Na8Ti3SnO12 (C2)

Na8Ti3SnO12 was modelled from Na2TiO3 (C2/c) by replacing 25% of the Ti by Sn in an ordered pattern.

How was it computed?
Structure relaxed by PBEsol in a DFT program. Also run on that structure: the hybrid HSE06. Relaxed separately: the machine-learned potential MACE-MPA-0.

Computing times, on virtual CPUs of a shared Intel Xeon (Granite Rapids) server
Method | k-points | One run
PBEsol | 5×5×2 | 4.5 min on 1 CPU
r2SCAN+D3(BJ) | 5×5×2 | 4.8 min on 2 CPUs
HSE06 | 3×3×1 | 2.6 min on 2 CPUs
MACE-MPA-0 | n/a | under 1 s on 1 CPU
One run is the wall time to compute the 24-atom cell from scratch, at fixed geometry with those k-points, plus any analysis of its bands, orbitals and charges, which differs between methods.

Where are the atoms?
data_Na8Ti3SnO12
_symmetry_space_group_name_H-M 'C2'
_symmetry_Int_Tables_number 5
_cell_length_a 5.368
_cell_length_b 9.306
_cell_length_c 10.958
_cell_angle_alpha 90
_cell_angle_beta 99.81
_cell_angle_gamma 90
loop_
_atom_site_label
_atom_site_fract_x
_atom_site_fract_y
_atom_site_fract_z
O1 0.3445 0.6037 0.1014
O2 0.0909 0.5781 0.3952
O3 0.344 0.2242 0.0998
O4 0.3416 0.4024 0.6062
O5 0.1404 0.2755 0.3957
O6 0.0864 0.414 0.9003
Na1 0.2367 0.0782 0.247
Na2 0.2515 0.7507 0.2479
Na3 0 0.9148 0
Na4 0.2593 0.4223 0.2487
Na5 0 0.0854 0.5
Sn1 0 0.7514 0.5
Ti1 0 0.5819 0
Ti2 0 0.4186 0.5
Ti3 0 0.25 0

What is known of its stability?
At 0 K, PBEsol finds it unstable, with imaginary vibration at the zone centre (down to 90i cm⁻¹).

What does the calculation predict?
Band gap (eV): PBEsol gives 2.98, HSE06 gives 4.68
Formation energy (eV/atom): PBEsol gives −2.282, MACE-MPA-0 gives −2.357
Volume per atom (Å³): PBEsol gives 11.24, MACE-MPA-0 gives 11.72

In PBEsol the gap is direct; the valence edge is mainly O p; the conduction edge is mainly Ti d.